Relaxed structures: B2PAs

Biaxial strain was applied to B2PAs in the (0001) plane. Positive strain is tensile. The atoms and the rest of the lattice relaxed, so that the only stress is the imposed one.

B2PAs (P3m1), relaxed in PBEsol (Quantum ESPRESSO):
{"group": "P3m1", "cell": {"a": 3.272, "c": 5.425}, "sites": [["As", "1b", "1/3", "2/3", 0.8752], ["B", "1a", 0, 0, 0.0113], ["B", "1b", "1/3", "2/3", 0.4901], ["P", "1a", 0, 0, 0.3734]]}

B2PAs (P3m1), relaxed in SCAN (GPAW):
{"group": "P3m1", "cell": {"a": 3.275, "c": 5.429}, "sites": [["As", "1b", "1/3", "2/3", 0.8755], ["B", "1a", 0, 0, 0.0106], ["B", "1b", "1/3", "2/3", 0.4905], ["P", "1a", 0, 0, 0.3733]]}

B2PAs (P3m1), -2.4% biaxial strain in the (0001) plane, relaxed in PBEsol (Quantum ESPRESSO):
{"group": "P3m1", "cell": {"a": 3.194, "c": 5.445}, "sites": [["As", "1b", "1/3", "2/3", 0.8734], ["B", "1a", 0, 0, 0.0132], ["B", "1b", "1/3", "2/3", 0.4911], ["P", "1a", 0, 0, 0.3723]]}

B2PAs (P3m1), -2.4% biaxial strain in the (0001) plane, relaxed in SCAN (GPAW):
{"group": "P3m1", "cell": {"a": 3.196, "c": 5.446}, "sites": [["As", "1b", "1/3", "2/3", 0.8739], ["B", "1a", 0, 0, 0.0124], ["B", "1b", "1/3", "2/3", 0.4913], ["P", "1a", 0, 0, 0.3724]]}

B2PAs (P3m1), -1.2% biaxial strain in the (0001) plane, relaxed in PBEsol (Quantum ESPRESSO):
{"group": "P3m1", "cell": {"a": 3.233, "c": 5.435}, "sites": [["As", "1b", "1/3", "2/3", 0.8744], ["B", "1a", 0, 0, 0.0122], ["B", "1b", "1/3", "2/3", 0.4906], ["P", "1a", 0, 0, 0.3729]]}

B2PAs (P3m1), -1.2% biaxial strain in the (0001) plane, relaxed in SCAN (GPAW):
{"group": "P3m1", "cell": {"a": 3.235, "c": 5.437}, "sites": [["As", "1b", "1/3", "2/3", 0.8748], ["B", "1a", 0, 0, 0.0115], ["B", "1b", "1/3", "2/3", 0.4909], ["P", "1a", 0, 0, 0.3729]]}

B2PAs (P3m1), +1.2% biaxial strain in the (0001) plane, relaxed in PBEsol (Quantum ESPRESSO):
{"group": "P3m1", "cell": {"a": 3.311, "c": 5.417}, "sites": [["As", "1b", "1/3", "2/3", 0.876], ["B", "1a", 0, 0, 0.0104], ["B", "1b", "1/3", "2/3", 0.4897], ["P", "1a", 0, 0, 0.3738]]}

B2PAs (P3m1), +1.2% biaxial strain in the (0001) plane, relaxed in SCAN (GPAW):
{"group": "P3m1", "cell": {"a": 3.314, "c": 5.422}, "sites": [["As", "1b", "1/3", "2/3", 0.8762], ["B", "1a", 0, 0, 0.0099], ["B", "1b", "1/3", "2/3", 0.4903], ["P", "1a", 0, 0, 0.3737]]}

B2PAs (P3m1), +2.4% biaxial strain in the (0001) plane, relaxed in PBEsol (Quantum ESPRESSO):
{"group": "P3m1", "cell": {"a": 3.351, "c": 5.409}, "sites": [["As", "1b", "1/3", "2/3", 0.8767], ["B", "1a", 0, 0, 0.0097], ["B", "1b", "1/3", "2/3", 0.4895], ["P", "1a", 0, 0, 0.3742]]}

B2PAs (P3m1), +2.4% biaxial strain in the (0001) plane, relaxed in SCAN (GPAW):
{"group": "P3m1", "cell": {"a": 3.353, "c": 5.416}, "sites": [["As", "1b", "1/3", "2/3", 0.8767], ["B", "1a", 0, 0, 0.0092], ["B", "1b", "1/3", "2/3", 0.4901], ["P", "1a", 0, 0, 0.3739]]}

B2PAs (P3m1), +2.4% biaxial strain in the (0001) plane, other dimensions held, relaxed in PBEsol (Quantum ESPRESSO):
{"group": "P3m1", "cell": {"a": 3.351, "c": 5.425}, "sites": [["As", "1b", "1/3", "2/3", 0.8766], ["B", "1a", 0, 0, 0.0098], ["B", "1b", "1/3", "2/3", 0.4895], ["P", "1a", 0, 0, 0.3741]]}

B2PAs (P3m1), +2.4% biaxial strain in the (0001) plane, other dimensions held, relaxed in SCAN (GPAW):
{"group": "P3m1", "cell": {"a": 3.353, "c": 5.429}, "sites": [["As", "1b", "1/3", "2/3", 0.8767], ["B", "1a", 0, 0, 0.0093], ["B", "1b", "1/3", "2/3", 0.4901], ["P", "1a", 0, 0, 0.3738]]}
